Relaxed structures: Ba3BAsO3

In Ba3BAsO3, every Ba atom was replaced by Ca or Sr. Each began in the structure of Ba3BAsO3, and the atoms and the lattice relaxed within its symmetry.

Sr3BAsO3 (P63/mmc), held on the lattice of Ba3BAsO3, relaxed in PBE:
{"group": "P6_3/mmc", "cell": {"a": 5.564, "c": 13.968}, "sites": [["As", "2a", 0, 0, 0], ["B", "2d", "1/3", "2/3", 0.75], ["O", "6h", 0.0414, 0.5207, 0.75], ["Sr", "2b", 0, 0, 0.25], ["Sr", "4f", "1/3", "2/3", 0.1109]]}
